BaMnOsO6 (P-31c)

This crystal was built from BaMnOsO6 (P1) by rearranging the Mn and Os atoms into a pattern of space group P-31c.

How was it computed?
Structure relaxed by PBEsol in the program VASP. Relaxed separately: the machine-learned potential PET-OMat-S and r2SCAN (VASP).

Computing times, on virtual CPUs of a shared Intel Xeon server
Method | k-points | One run
PBEsol (VASP) | 7×7×3 | not given
r2SCAN (VASP) | 7×7×3 | not given
TASK (VASP) | 7×7×3 | not given
HSE06 (VASP) | 4×4×2 | not given
PET-OMat-S | n/a | under 1 s on 1 CPU
PBEsol+DMFT (w2dynamics) | 8×8×4 | 11 min on 8 CPUs
One run is the wall time to compute the 18-atom cell from scratch, at fixed geometry with those k-points, plus any analysis of its bands, orbitals and charges, which differs between methods. DMFT's k-points and times are for primitive cells, which can have fewer atoms, and one run covers its bands and all the iterations of its loop.

A machine-learned potential finds that this structure, once disturbed, distorts and gains at least 18 meV per atom. PBEsol often misses the gap of magnetic compounds like this one. The formation energy's elemental references include antiferromagnetic fcc Mn. Bulk BaMnOsO6 (P-31c order) was computed with parallel spins. At its relaxed geometry under PBEsol, one antiparallel start ends within 15 meV per magnetic atom, so the true order is left open.

Where are the atoms?
data_BaMnOsO6
_symmetry_space_group_name_H-M 'P-31c'
_symmetry_Int_Tables_number 163
_cell_length_a 5.137
_cell_length_b 5.137
_cell_length_c 11.132
_cell_angle_alpha 90
_cell_angle_beta 90
_cell_angle_gamma 120
loop_
_atom_site_label
_atom_site_fract_x
_atom_site_fract_y
_atom_site_fract_z
O1 0.3968 0.0053 0.1549
Mn1 0.6667 0.3333 0.25
Os1 0.3333 0.6667 0.25
Ba1 0 0 0

Ba has 6 O at 2.66 Å; Mn has 6 O at 1.88 Å; Os has 6 O at 1.92 Å.

What is known of its stability?
At 0 K, PET-OMat-S finds it unstable, with imaginary vibration at the zone centre (down to 94i cm⁻¹).

What does the calculation predict?
Property | Method and value
Formation energy (eV/atom) | PBEsol gives −1.791
Spin moment per atom (μB) | PBEsol gives 0.33, r2SCAN gives 0.42
Volume per atom (Å³) | PBEsol gives 14.13, PET-OMat-S gives 15.15

It has no band gap in PBEsol. Dynamical mean-field theory (PBEsol+DMFT in w2dynamics; U = 6.8 eV and J = 0.76 eV on Mn d; a static U of 8 eV on O p) describes the paramagnet at 600 K. Such results depend on U and J, and some true Mott insulators stay metals. The paramagnet is a metal whose carriers scatter off the localised d electrons of Mn, so no mass enhancement is given. It has unscreened d moments of up to 2.8 μB.